Relaxed structures: NbWMo2Se8

Biaxial strain was applied to NbWMo2Se8 in the (010) plane. Positive strain is tensile. Indices refer to the conventional cell of the ordered crystal (Pmm2). On the hexagonal axes of the simpler crystal in which Nb and W aren't told apart, (010) is of the type {0001}. The atoms and the rest of the lattice relaxed, so that the only stress is the imposed one.

NbWMo2Se8 (Pmm2), -1.6% biaxial strain in the (010) plane, relaxed in PBE+D3(BJ) (VASP):
{"group": "Pmm2", "cell": {"a": 3.264, "b": 12.698, "c": 5.654}, "sites": [["Mo", "1a", 0, 0, 0.8332], ["Mo", "1c", 0.5, 0, 0.3334], ["Nb", "1b", 0, 0.5, 0.1751], ["Se", "2g", 0, 0.1322, 0.1666], ["Se", "2g", 0, 0.3678, 0.8308], ["Se", "2h", 0.5, 0.1323, 0.6667], ["Se", "2h", 0.5, 0.3623, 0.3359], ["W", "1d", 0.5, 0.5, 0.6583]]}

NbWMo2Se8 (Pmm2), -0.8% biaxial strain in the (010) plane, relaxed in PBE+D3(BJ) (VASP):
{"group": "Pmm2", "cell": {"a": 3.291, "b": 12.654, "c": 5.7}, "sites": [["Mo", "1a", 0, 0, 0.8332], ["Mo", "1c", 0.5, 0, 0.3334], ["Nb", "1b", 0, 0.5, 0.1751], ["Se", "2g", 0, 0.1319, 0.1666], ["Se", "2g", 0, 0.3681, 0.8306], ["Se", "2h", 0.5, 0.132, 0.6667], ["Se", "2h", 0.5, 0.3627, 0.336], ["W", "1d", 0.5, 0.5, 0.6583]]}

NbWMo2Se8 (Pmm2), +0.8% biaxial strain in the (010) plane, relaxed in PBE+D3(BJ) (VASP):
{"group": "Pmm2", "cell": {"a": 3.344, "b": 12.576, "c": 5.792}, "sites": [["Mo", "1a", 0, 0, 0.8332], ["Mo", "1c", 0.5, 0, 0.3334], ["Nb", "1b", 0, 0.5, 0.1746], ["Se", "2g", 0, 0.1312, 0.1666], ["Se", "2g", 0, 0.3687, 0.8302], ["Se", "2h", 0.5, 0.1313, 0.6667], ["Se", "2h", 0.5, 0.3637, 0.3364], ["W", "1d", 0.5, 0.5, 0.659]]}

NbWMo2Se8 (Pmm2), +1.6% biaxial strain in the (010) plane, relaxed in PBE+D3(BJ) (VASP):
{"group": "Pmm2", "cell": {"a": 3.37, "b": 12.536, "c": 5.838}, "sites": [["Mo", "1a", 0, 0, 0.8332], ["Mo", "1c", 0.5, 0, 0.3333], ["Nb", "1b", 0, 0.5, 0.1738], ["Se", "2g", 0, 0.1309, 0.1666], ["Se", "2g", 0, 0.3688, 0.8298], ["Se", "2h", 0.5, 0.131, 0.6666], ["Se", "2h", 0.5, 0.3643, 0.3367], ["W", "1d", 0.5, 0.5, 0.6601]]}

NbWMo2Se8 (Pmm2), +1.6% biaxial strain in the (010) plane, other dimensions held, relaxed in PBE+D3(BJ) (VASP):
{"group": "Pmm2", "cell": {"a": 3.37, "b": 12.614, "c": 5.838}, "sites": [["Mo", "1a", 0, 0, 0.8332], ["Mo", "1c", 0.5, 0, 0.3334], ["Nb", "1b", 0, 0.5, 0.1742], ["Se", "2g", 0, 0.1302, 0.1666], ["Se", "2g", 0, 0.3696, 0.8298], ["Se", "2h", 0.5, 0.1303, 0.6667], ["Se", "2h", 0.5, 0.3649, 0.3366], ["W", "1d", 0.5, 0.5, 0.6597]]}
